Relaxed structures: TiAu4

In TiAu4, one Au atom in 24 was replaced by Li, Cd or In. All runs used one cell of 30 atoms, in which the atoms and the lattice relaxed.

Li substituting for Au in TiAu4 (C2/m), 1 in 24, relaxed in r2SCAN:
30
Lattice="3.2544 3.2672 -5.9709 3.2544 3.2672 5.9709 6.4723 -6.498 0" pbc="T T T"
Au 7.815 -2.535 -4
Ti 6.498 0.028 -3.965
Au 5.17 2.604 -3.92
Au 7.166 -4.563 -1.99
Ti 9.651 -3.262 -1.99
Au 5.785 -1.891 -1.99
Au 8.4 -0.663 -1.99
Au 4.565 0.692 -1.99
Au 7.189 1.951 -1.99
Li 5.908 4.441 -1.99
Au 10.496 -1.338 -0.113
Au 5.17 2.604 -0.061
Au 5.132 -3.918 -0.005
Au 7.815 -2.535 0.019
Au 3.898 -1.324 -0.002
Ti 6.498 0.028 -0.015
Au 2.557 1.353 0.015
Au 9.066 1.375 -0.009
Au 7.814 3.982 0.012
Ti 6.495 -6.442 0.06
Ti 9.75 -3.174 1.931
Au 5.812 -1.892 2
Au 8.387 -0.651 1.995
Au 4.56 0.715 1.978
Au 7.152 1.944 1.992
Au 5.812 4.62 1.975
Au 7.241 -4.605 2.103
Au 7.927 -2.628 3.981
Ti 6.441 0.059 3.981
Au 5.003 2.556 3.981

Li substituting for Au in TiAu4 (C2/m), 1 in 24, relaxed in PBEsol:
30
Lattice="3.2213 3.2337 -5.9351 3.2213 3.2337 5.9351 6.4132 -6.438 0" pbc="T T T"
Au 7.735 -2.519 -3.973
Ti 6.432 0.023 -3.943
Au 5.122 2.578 -3.902
Au 7.096 -4.525 -1.978
Ti 9.566 -3.23 -1.978
Au 5.732 -1.882 -1.978
Au 8.326 -0.662 -1.978
Au 4.518 0.685 -1.978
Au 7.117 1.932 -1.978
Li 5.844 4.407 -1.978
Au 10.385 -1.323 -0.098
Au 5.122 2.578 -0.055
Au 5.091 -3.883 -0.001
Au 7.735 -2.519 0.016
Au 3.864 -1.308 0
Ti 6.432 0.023 -0.014
Au 2.535 1.334 0.014
Au 8.977 1.351 -0.009
Au 7.735 3.938 0.006
Ti 6.433 -6.388 0.055
Ti 9.654 -3.154 1.924
Au 5.756 -1.883 1.988
Au 8.313 -0.65 1.979
Au 4.513 0.704 1.972
Au 7.085 1.926 1.978
Au 5.756 4.568 1.964
Au 7.164 -4.556 2.076
Au 7.83 -2.595 3.957
Ti 6.387 0.05 3.957
Au 4.982 2.535 3.957

Li substituting for Au in TiAu4 (C2/m), 1 in 24, relaxed in HSE06:
30
Lattice="3.258 3.2694 -5.9383 3.258 3.2694 5.9383 6.4756 -6.4984 0" pbc="T T T"
Au 7.825 -2.535 -3.977
Ti 6.5 0.029 -3.943
Au 5.166 2.604 -3.902
Au 7.169 -4.565 -1.979
Ti 9.661 -3.26 -1.979
Au 5.792 -1.889 -1.979
Au 8.404 -0.66 -1.979
Au 4.572 0.693 -1.979
Au 7.192 1.95 -1.979
Li 5.912 4.443 -1.979
Au 10.499 -1.334 -0.111
Au 5.166 2.604 -0.057
Au 5.138 -3.917 0
Au 7.825 -2.535 0.018
Au 3.901 -1.328 0.001
Ti 6.5 0.029 -0.015
Au 2.557 1.355 0.016
Au 9.076 1.383 -0.012
Au 7.823 3.985 0.009
Ti 6.498 -6.445 0.052
Ti 9.756 -3.176 1.927
Au 5.818 -1.887 1.991
Au 8.396 -0.647 1.979
Au 4.565 0.716 1.97
Au 7.159 1.942 1.978
Au 5.815 4.624 1.963
Au 7.241 -4.603 2.091
Au 7.929 -2.613 3.959
Ti 6.451 0.06 3.959
Au 5.023 2.565 3.959

Cd substituting for Au in TiAu4 (C2/m), 1 in 24, relaxed in r2SCAN:
30
Lattice="3.2769 3.2728 -6.0119 3.2769 3.2728 6.0119 6.5007 -6.4926 0" pbc="T T T"
Au 7.847 -2.536 -4.022
Ti 6.541 0.026 -3.995
Au 5.184 2.59 -3.975
Au 7.191 -4.577 -2.004
Ti 9.673 -3.267 -2.004
Au 5.82 -1.894 -2.004
Au 8.435 -0.671 -2.004
Au 4.605 0.694 -2.004
Au 7.237 1.926 -2.004
Cd 5.913 4.535 -2.004
Au 5.149 -3.916 -0.002
Au 7.847 -2.536 0.014
Au 3.945 -1.318 0.007
Au 10.487 -1.3 -0.045
Ti 6.541 0.026 -0.013
Au 2.575 1.352 0.016
Au 9.117 1.385 -0.009
Au 5.184 2.59 -0.033
Au 7.912 3.996 0.024
Ti 6.52 -6.431 0.062
Ti 9.797 -3.158 1.942
Au 7.21 -4.572 2.049
Au 5.84 -1.888 2.013
Au 8.426 -0.643 2.006
Au 4.635 0.723 1.98
Au 7.222 1.954 1.997
Au 5.852 4.625 1.988
Au 7.92 -2.569 4.008
Ti 6.513 0.047 4.008
Au 5.155 2.592 4.008

Cd substituting for Au in TiAu4 (C2/m), 1 in 24, relaxed in PBEsol:
30
Lattice="3.2414 3.2382 -5.9705 3.2414 3.2382 5.9705 6.446 -6.4396 0" pbc="T T T"
Au 7.769 -2.525 -3.99
Ti 6.476 0.018 -3.968
Au 5.14 2.562 -3.955
Au 7.125 -4.543 -1.99
Ti 9.594 -3.241 -1.99
Au 5.769 -1.887 -1.99
Au 8.362 -0.672 -1.99
Au 4.558 0.687 -1.99
Au 7.164 1.907 -1.99
Cd 5.845 4.498 -1.99
Au 5.111 -3.887 -0.001
Au 7.77 -2.525 0.01
Au 3.909 -1.308 0.004
Au 10.383 -1.297 -0.035
Ti 6.476 0.018 -0.012
Au 2.551 1.333 0.013
Au 9.027 1.354 -0.007
Au 5.14 2.562 -0.025
Au 7.826 3.943 0.021
Ti 6.462 -6.385 0.057
Ti 9.703 -3.147 1.933
Au 7.142 -4.535 2.026
Au 5.785 -1.884 1.997
Au 8.352 -0.649 1.991
Au 4.584 0.705 1.969
Au 7.15 1.931 1.986
Au 5.793 4.572 1.977
Au 7.826 -2.548 3.98
Ti 6.452 0.034 3.98
Au 5.116 2.563 3.98

Cd substituting for Au in TiAu4 (C2/m), 1 in 24, relaxed in HSE06:
30
Lattice="3.2942 3.274 -5.9708 3.2942 3.274 5.9708 6.521 -6.4809 0" pbc="T T T"
Au 7.877 -2.53 -3.995
Ti 6.566 0.033 -3.97
Au 5.201 2.598 -3.95
Au 7.217 -4.567 -1.99
Ti 9.711 -3.253 -1.99
Au 5.842 -1.885 -1.99
Au 8.457 -0.664 -1.99
Au 4.633 0.703 -1.99
Au 7.264 1.931 -1.99
Cd 5.95 4.541 -1.99
Au 5.163 -3.91 0
Au 7.877 -2.53 0.014
Au 3.96 -1.316 0.009
Au 10.517 -1.289 -0.045
Ti 6.566 0.033 -0.011
Au 2.589 1.355 0.017
Au 9.159 1.396 -0.012
Au 5.201 2.598 -0.03
Au 7.959 4.003 0.024
Ti 6.541 -6.422 0.056
Ti 9.835 -3.148 1.934
Au 7.223 -4.563 2.036
Au 5.865 -1.878 2.003
Au 8.457 -0.636 1.991
Au 4.665 0.729 1.966
Au 7.255 1.958 1.981
Au 5.883 4.629 1.973
Au 7.956 -2.555 3.981
Ti 6.546 0.052 3.981
Au 5.192 2.599 3.981

In substituting for Au in TiAu4 (C2/m), 1 in 24, relaxed in r2SCAN:
30
Lattice="3.2721 3.2603 -6.0663 3.2721 3.2603 6.0663 6.4891 -6.4658 0" pbc="T T T"
Ti 9.778 -3.155 -5.996
Au 7.825 -2.529 -4.055
Ti 6.533 0.023 -4.031
Au 5.183 2.585 -4.009
Au 7.17 -4.566 -2.022
Ti 9.65 -3.247 -2.022
Au 5.806 -1.891 -2.022
Au 8.413 -0.671 -2.022
Au 4.604 0.693 -2.022
Au 7.225 1.923 -2.022
In 5.921 4.534 -2.022
Au 5.138 -3.904 -0.002
Au 7.825 -2.529 0.011
Au 3.945 -1.312 0.01
Au 10.457 -1.29 -0.034
Ti 6.533 0.023 -0.013
Au 2.571 1.346 0
Au 9.1 1.38 -0.009
Au 5.183 2.585 -0.036
Au 7.899 3.993 0.034
Ti 9.778 -3.155 1.952
Au 5.828 -1.881 2.031
Au 8.41 -0.644 2.024
Au 4.627 0.733 1.988
Au 7.217 1.948 2.013
Au 5.844 4.606 2.022
Au 7.185 -4.551 2.056
Au 7.892 -2.55 4.044
Ti 6.51 0.037 4.044
Au 5.186 2.587 4.044

In substituting for Au in TiAu4 (C2/m), 1 in 24, relaxed in PBEsol:
30
Lattice="3.2324 3.2245 -6.0366 3.2324 3.2245 6.0366 6.4241 -6.4087 0" pbc="T T T"
Ti 9.67 -3.136 -5.968
Au 7.736 -2.514 -4.031
Ti 6.46 0.017 -4.011
Au 5.132 2.555 -3.997
Au 7.093 -4.528 -2.012
Ti 9.554 -3.222 -2.012
Au 5.747 -1.881 -2.012
Au 8.332 -0.67 -2.012
Au 4.548 0.687 -2.012
Au 7.142 1.901 -2.012
In 5.844 4.494 -2.012
Au 5.091 -3.871 -0.001
Au 7.736 -2.514 0.007
Au 3.902 -1.299 0.005
Au 10.339 -1.285 -0.025
Ti 6.46 0.017 -0.014
Au 2.545 1.326 0.001
Au 8.998 1.349 -0.006
Au 5.132 2.555 -0.027
Au 7.804 3.936 0.031
Ti 9.67 -3.136 1.943
Au 7.107 -4.51 2.038
Au 5.765 -1.876 2.018
Au 8.323 -0.646 2.013
Au 4.571 0.711 1.981
Au 7.134 1.925 2.007
Au 5.777 4.55 2.012
Au 7.788 -2.528 4.024
Ti 6.439 0.028 4.024
Au 5.132 2.556 4.024

In substituting for Au in TiAu4 (C2/m), 1 in 24, relaxed in HSE06:
30
Lattice="3.3022 3.2642 -5.9992 3.3022 3.2642 5.9992 6.5319 -6.4567 0" pbc="T T T"
Ti 9.854 -3.15 -5.937
Au 7.874 -2.527 -4.011
Ti 6.58 0.033 -3.99
Au 5.215 2.605 -3.96
Au 7.223 -4.56 -2
Ti 9.717 -3.231 -2
Au 5.842 -1.884 -2
Au 8.453 -0.665 -2
Au 4.656 0.706 -2
Au 7.28 1.936 -2
In 6.013 4.553 -2
Au 5.162 -3.901 -0.001
Au 7.874 -2.527 0.012
Au 3.976 -1.307 0.017
Au 10.516 -1.283 -0.043
Ti 6.58 0.033 -0.01
Au 2.593 1.351 0.003
Au 9.175 1.389 -0.015
Au 5.215 2.605 -0.04
Au 7.982 4.01 0.04
Ti 9.854 -3.15 1.937
Au 7.214 -4.547 2.043
Au 5.873 -1.875 2.015
Au 8.464 -0.636 2.001
Au 4.68 0.745 1.96
Au 7.278 1.958 1.983
Au 5.895 4.616 1.997
Au 7.966 -2.544 3.999
Ti 6.571 0.041 3.999
Au 5.268 2.599 3.999
